Relaxed structures: Cu2MnGeS4

In Cu2MnGeS4, a fraction x of the Mn atoms was replaced by Ni. Every composition used one cell of 16 atoms with 2 of these sites, and the atoms and the lattice relaxed.

Cu2MnGeS4 (Fmm2), spin-polarized, relaxed in PBEsol (VASP):
{"group": "Fmm2", "cell": {"a": 7.533, "b": 7.534, "c": 10.373}, "sites": [["Cu", "8b", 0.25, 0.25, 0.25], ["Ge", "4a", 0, 0, 0.5], ["Mn", "4a", 0, 0, 0], ["S", "8c", 0, 0.2415, 0.6291], ["S", "8d", 0.2415, 0, 0.3709]]}

Cu2NiGeS4 (Fmm2), spin-polarized, relaxed in PBEsol (VASP):
{"group": "Fmm2", "cell": {"a": 7.297, "b": 7.309, "c": 10.334}, "sites": [["Cu", "8b", 0.25, 0.25, 0.2501], ["Ge", "4a", 0, 0, 0.5003], ["Ni", "4a", 0, 0, 0.0001], ["S", "8c", 0, 0.241, 0.1239], ["S", "8d", 0.2414, 0, 0.8758]]}
